Relaxed structures: WMoS2Se2

Hydrostatic pressure was applied to WMoS2Se2. The atoms and the lattice relaxed at each pressure.

WMoS2Se2 (P-6m2), at 2 GPa, relaxed in PBE+D3(BJ) (VASP):
{"group": "P-6m2", "cell": {"a": 3.195, "c": 12.148}, "sites": [["Mo", "1b", 0, 0, 0.5], ["S", "2i", "2/3", "1/3", 0.3728], ["Se", "2g", 0, 0, 0.1411], ["W", "1e", "2/3", "1/3", 0]]}

WMoS2Se2 (P-6m2), at 4 GPa, relaxed in PBE+D3(BJ) (VASP):
{"group": "P-6m2", "cell": {"a": 3.177, "c": 11.97}, "sites": [["Mo", "1b", 0, 0, 0.5], ["S", "2i", "2/3", "1/3", 0.3708], ["Se", "2g", 0, 0, 0.1434], ["W", "1e", "2/3", "1/3", 0]]}

WMoS2Se2 (P-6m2), at 6 GPa, relaxed in PBE+D3(BJ) (VASP):
{"group": "P-6m2", "cell": {"a": 3.161, "c": 11.834}, "sites": [["Mo", "1b", 0, 0, 0.5], ["S", "2i", "2/3", "1/3", 0.3692], ["Se", "2g", 0, 0, 0.1452], ["W", "1e", "2/3", "1/3", 0]]}

WMoS2Se2 (P-6m2), at 8 GPa, relaxed in PBE+D3(BJ) (VASP):
{"group": "P-6m2", "cell": {"a": 3.145, "c": 11.724}, "sites": [["Mo", "1b", 0, 0, 0.5], ["S", "2i", "2/3", "1/3", 0.3679], ["Se", "2g", 0, 0, 0.1468], ["W", "1e", "2/3", "1/3", 0]]}
